Relaxed structures: LaY3Ag2

In LaY3Ag2, a fraction x of the Ag atoms was replaced by Au. Every composition used one cell of 12 atoms with 4 of these sites, and the atoms and the lattice relaxed.

LaY3Ag2 (P4/mmm), relaxed in PBEsol (our DFT code):
{"group": "P4/mmm", "cell": {"a": 3.582, "c": 12.283}, "sites": [["Ag", "2g", 0, 0, 0.3529], ["La", "1a", 0, 0, 0], ["Y", "1d", 0.5, 0.5, 0.5], ["Y", "2h", 0.5, 0.5, 0.2093]]}

LaY3Ag2 (P4/mmm), relaxed in SOGGA (VASP):
{"group": "P4/mmm", "cell": {"a": 3.57, "c": 12.245}, "sites": [["Ag", "2g", 0, 0, 0.353], ["La", "1a", 0, 0, 0], ["Y", "1d", 0.5, 0.5, 0.5], ["Y", "2h", 0.5, 0.5, 0.2091]]}

LaY3Ag2 (P4/mmm), relaxed in HSE06 (our DFT code):
{"group": "P4/mmm", "cell": {"a": 3.657, "c": 12.681}, "sites": [["Ag", "2g", 0, 0, 0.3542], ["La", "1a", 0, 0, 0], ["Y", "1d", 0.5, 0.5, 0.5], ["Y", "2h", 0.5, 0.5, 0.2156]]}

La2Y6Ag3Au (I4mm), relaxed in SOGGA (VASP):
{"group": "I4mm", "cell": {"a": 5.037, "c": 24.482}, "sites": [["Ag", "2a", 0, 0, 0.3237], ["Ag", "2a", 0, 0, 0.6766], ["Ag", "2a", 0, 0, 0.8229], ["Au", "2a", 0, 0, 0.1765], ["La", "2a", 0, 0, 0.0001], ["La", "2a", 0, 0, 0.5005], ["Y", "4b", 0, 0.5, 0.1057], ["Y", "4b", 0, 0.5, 0.2489], ["Y", "4b", 0, 0.5, 0.3953]]}

La2Y6Ag3Au (I4mm), relaxed in r2SCAN (our DFT code):
{"group": "I4mm", "cell": {"a": 5.109, "c": 25.467}, "sites": [["Ag", "2a", 0, 0, 0.3224], ["Ag", "2a", 0, 0, 0.6784], ["Ag", "2a", 0, 0, 0.8213], ["Au", "2a", 0, 0, 0.1772], ["La", "2a", 0, 0, 0.5003], ["La", "2a", 0, 0, 0], ["Y", "4b", 0, 0.5, 0.1098], ["Y", "4b", 0, 0.5, 0.249], ["Y", "4b", 0, 0.5, 0.3914]]}

LaY3AgAu (I4/mmm), relaxed in SOGGA (VASP):
{"group": "I4/mmm", "cell": {"a": 5.025, "c": 24.481}, "sites": [["Ag", "4e", 0, 0, 0.1765], ["Au", "4e", 0, 0, 0.323], ["La", "2a", 0, 0, 0], ["La", "2b", 0, 0, 0.5], ["Y", "4d", 0, 0.5, 0.25], ["Y", "8g", 0, 0.5, 0.1059]]}

LaY3AgAu (I4/mmm), relaxed in r2SCAN (our DFT code):
{"group": "I4/mmm", "cell": {"a": 5.092, "c": 25.522}, "sites": [["Ag", "4e", 0, 0, 0.1781], ["Au", "4e", 0, 0, 0.3219], ["La", "2a", 0, 0, 0], ["La", "2b", 0, 0, 0.5], ["Y", "4d", 0, 0.5, 0.25], ["Y", "8g", 0, 0.5, 0.1102]]}

LaY3AgAu (I4/mmm), relaxed in HSE06 (our DFT code):
{"group": "I4/mmm", "cell": {"a": 5.121, "c": 25.543}, "sites": [["Ag", "4e", 0, 0, 0.1781], ["Au", "4e", 0, 0, 0.3227], ["La", "2a", 0, 0, 0], ["La", "2b", 0, 0, 0.5], ["Y", "4d", 0, 0.5, 0.25], ["Y", "8g", 0, 0.5, 0.1103]]}

La2Y6AgAu3 (I4mm), relaxed in SOGGA (VASP):
{"group": "I4mm", "cell": {"a": 5.021, "c": 24.453}, "sites": [["Ag", "2a", 0, 0, 0.8229], ["Au", "2a", 0, 0, 0.176], ["Au", "2a", 0, 0, 0.3238], ["Au", "2a", 0, 0, 0.6774], ["La", "2a", 0, 0, 0.5004], ["La", "2a", 0, 0, 0.9999], ["Y", "4b", 0, 0.5, 0.1069], ["Y", "4b", 0, 0.5, 0.2491], ["Y", "4b", 0, 0.5, 0.3938]]}

La2Y6AgAu3 (I4mm), relaxed in r2SCAN (our DFT code):
{"group": "I4mm", "cell": {"a": 5.089, "c": 25.493}, "sites": [["Ag", "2a", 0, 0, 0.8212], ["Au", "2a", 0, 0, 0.1768], ["Au", "2a", 0, 0, 0.3229], ["Au", "2a", 0, 0, 0.6789], ["La", "2a", 0, 0, 0.5003], ["La", "2a", 0, 0, 0.9998], ["Y", "4b", 0, 0.5, 0.1114], ["Y", "4b", 0, 0.5, 0.2492], ["Y", "4b", 0, 0.5, 0.3894]]}

LaY3Au2 (P4/mmm), relaxed in PBEsol (our DFT code):
{"group": "P4/mmm", "cell": {"a": 3.563, "c": 12.25}, "sites": [["Au", "2g", 0, 0, 0.3526], ["La", "1a", 0, 0, 0], ["Y", "1d", 0.5, 0.5, 0.5], ["Y", "2h", 0.5, 0.5, 0.2147]]}

LaY3Au2 (P4/mmm), relaxed in SOGGA (VASP):
{"group": "P4/mmm", "cell": {"a": 3.548, "c": 12.211}, "sites": [["Au", "2g", 0, 0, 0.3529], ["La", "1a", 0, 0, 0], ["Y", "1d", 0.5, 0.5, 0.5], ["Y", "2h", 0.5, 0.5, 0.2145]]}

LaY3Au2 (P4/mmm), relaxed in r2SCAN (our DFT code):
{"group": "P4/mmm", "cell": {"a": 3.596, "c": 12.729}, "sites": [["Au", "2g", 0, 0, 0.3551], ["La", "1a", 0, 0, 0], ["Y", "1d", 0.5, 0.5, 0.5], ["Y", "2h", 0.5, 0.5, 0.2236]]}
